Relaxed structures: Ga7P3Sb4

In Ga7P3Sb4, one Ga atom in 21 (site 1 of 7) was replaced by B or Cd. All runs used one cell of 42 atoms, in which the atoms and the lattice relaxed.

B substituting for Ga (site 1 of 7) in Ga7P3Sb4 (Cm), 1 in 21, relaxed in r2SCAN:
42
Lattice="6.1569 -3.5547 0.0002 -6.1569 -3.5547 0.0002 0 2.3715 -23.4914" pbc="T T T"
Sb 0 -4.737 -21.341
Sb -2.052 -1.183 -21.031
Sb 2.052 -1.183 -21.031
Ga -1.995 -3.586 -20.138
Ga 1.995 -3.586 -20.138
Ga 0 0.069 -20.136
Sb -2.032 -3.566 -17.51
Sb 2.032 -3.566 -17.51
Sb 0 0.024 -17.507
Ga -4.092 -2.376 -16.495
Ga 0 -2.357 -16.494
Ga 4.092 -2.376 -16.495
P -4.097 -2.372 -14.144
P 0 -2.363 -14.143
P 4.097 -2.372 -14.144
Ga 0 -4.741 -13.45
Ga -2.051 -1.183 -13.435
Ga 2.051 -1.183 -13.435
Sb 0 -4.743 -10.799
Sb -2.049 -1.181 -10.79
Sb 2.049 -1.181 -10.79
Ga -2.051 -3.554 -9.797
Ga 2.051 -3.554 -9.797
Ga 0 0.003 -9.775
P -2.051 -3.555 -7.445
P 2.051 -3.555 -7.445
P 0 0.001 -7.418
Ga -4.094 -2.363 -6.735
Ga 0 -2.381 -6.735
Ga 4.094 -2.363 -6.735
P -4.085 -2.358 -4.363
P 0 -2.392 -4.363
P 4.085 -2.358 -4.363
Ga 0 -4.778 -3.671
Ga -2.019 -1.166 -3.67
Ga 2.019 -1.166 -3.67
Sb 0 -4.958 -1.005
Sb -1.864 -1.077 -1.005
Sb 1.864 -1.077 -1.005
Ga -2.052 -3.555 -0.151
Ga 2.052 -3.555 -0.151
B 0 -0.001 -0.197

B substituting for Ga (site 1 of 7) in Ga7P3Sb4 (Cm), 1 in 21, relaxed in PBEsol:
42
Lattice="6.134 -3.5415 0.0003 -6.134 -3.5414 0.0003 -0.0001 2.3628 -23.4166" pbc="T T T"
Sb 0 -4.72 -21.296
Sb -2.044 -1.178 -20.972
Sb 2.044 -1.178 -20.972
Ga -1.982 -3.575 -20.076
Ga 1.982 -3.575 -20.076
Ga 0 0.075 -20.075
Sb -2.022 -3.553 -17.458
Sb 2.022 -3.553 -17.458
Sb 0 0.027 -17.456
Ga -4.075 -2.367 -16.434
Ga 4.075 -2.367 -16.434
Ga 0 -2.345 -16.434
P -4.081 -2.364 -14.09
P 0 -2.353 -14.089
P 4.081 -2.364 -14.09
Ga 0 -4.724 -13.409
Ga -2.042 -1.179 -13.391
Ga 2.043 -1.179 -13.391
Sb 0 -4.726 -10.766
Sb -2.04 -1.176 -10.754
Sb 2.04 -1.176 -10.754
Ga -2.042 -3.541 -9.757
Ga 2.043 -3.541 -9.757
Ga 0 0.004 -9.73
P -2.044 -3.541 -7.412
P 2.044 -3.541 -7.412
P 0 0.002 -7.38
Ga -4.078 -2.354 -6.714
Ga 0 -2.373 -6.714
Ga 4.078 -2.354 -6.714
P 0 -2.385 -4.344
P -4.068 -2.348 -4.344
P 4.068 -2.348 -4.344
Ga 0 -4.76 -3.668
Ga -2.012 -1.161 -3.667
Ga 2.012 -1.161 -3.667
Sb 0 -4.947 -1.01
Sb -1.85 -1.069 -1.01
Sb 1.85 -1.069 -1.01
Ga -2.045 -3.542 -0.16
Ga 2.044 -3.542 -0.16
B 0 -0.001 -0.202

Cd substituting for Ga (site 1 of 7) in Ga7P3Sb4 (Cm), 1 in 21, relaxed in r2SCAN:
42
Lattice="6.1935 -3.5753 0.0002 -6.1935 -3.5753 0.0003 0.0003 2.3851 -23.9033" pbc="T T T"
Sb -2.065 -1.19 -21.404
Sb 2.065 -1.19 -21.404
Sb 0 -4.765 -21.211
Ga -2.089 -3.559 -20.336
Ga 2.089 -3.56 -20.336
Ga 0 -0.027 -20.337
Sb -2.082 -3.564 -17.7
Sb 2.083 -3.564 -17.7
Sb 0 -0.02 -17.701
Ga -4.14 -2.376 -16.691
Ga 0 -2.395 -16.691
Ga 4.141 -2.376 -16.691
P -4.135 -2.38 -14.337
P 0 -2.389 -14.337
P 4.136 -2.38 -14.337
Ga 0 -4.765 -13.628
Ga -2.065 -1.191 -13.641
Ga 2.066 -1.191 -13.642
Sb 0 -4.764 -10.984
Sb -2.066 -1.192 -10.993
Sb 2.066 -1.192 -10.993
Ga -2.066 -3.574 -9.993
Ga 2.066 -3.574 -9.993
Ga 0 -0.001 -10.005
P 0 0 -7.652
P -2.065 -3.574 -7.638
P 2.065 -3.574 -7.638
Ga -4.134 -2.386 -6.94
Ga 0 -2.377 -6.94
Ga 4.134 -2.386 -6.94
P -4.139 -2.389 -4.573
P 0 -2.372 -4.573
P 4.139 -2.389 -4.573
Ga 0 -4.745 -3.869
Ga -2.083 -1.202 -3.87
Ga 2.083 -1.202 -3.87
Sb 0 -4.721 -1.22
Sb -2.105 -1.215 -1.22
Sb 2.104 -1.215 -1.22
Ga -2.064 -3.577 -0.173
Ga 2.065 -3.576 -0.173
Cd 0 -0.001 -0.007

Cd substituting for Ga (site 1 of 7) in Ga7P3Sb4 (Cm), 1 in 21, relaxed in PBEsol:
42
Lattice="6.1688 -3.5618 0 -6.1692 -3.5625 0.0002 0.0006 2.3753 -23.8298" pbc="T T T"
Sb -2.056 -1.186 -21.344
Sb 2.057 -1.186 -21.344
Sb 0 -4.748 -21.155
Ga -2.083 -3.546 -20.269
Ga 2.083 -3.546 -20.269
Ga 0 -0.029 -20.269
Sb -2.075 -3.551 -17.644
Sb 2.075 -3.551 -17.644
Sb 0 -0.022 -17.646
Ga -4.126 -2.368 -16.63
Ga 0 -2.389 -16.63
Ga 4.126 -2.367 -16.63
P -4.119 -2.372 -14.282
P 0 -2.381 -14.283
P 4.119 -2.372 -14.283
Ga 0 -4.749 -13.588
Ga -2.057 -1.188 -13.603
Ga 2.057 -1.188 -13.603
Sb 0 -4.747 -10.95
Sb -2.058 -1.188 -10.96
Sb 2.058 -1.188 -10.96
Ga 0 -0.001 -9.962
Ga -2.058 -3.561 -9.95
Ga 2.058 -3.56 -9.95
P -2.057 -3.561 -7.603
P 2.057 -3.561 -7.603
P 0 0 -7.617
Ga -4.118 -2.377 -6.924
Ga 0 -2.368 -6.924
Ga 4.118 -2.377 -6.924
P -4.123 -2.38 -4.556
P 0 -2.363 -4.556
P 4.123 -2.38 -4.556
Ga 0 -4.729 -3.883
Ga -2.074 -1.197 -3.883
Ga 2.074 -1.197 -3.883
Sb 0 -4.714 -1.232
Sb -2.088 -1.207 -1.232
Sb 2.088 -1.206 -1.233
Ga -2.057 -3.563 -0.171
Ga 2.056 -3.563 -0.171
Cd 0 -0.001 -0.007
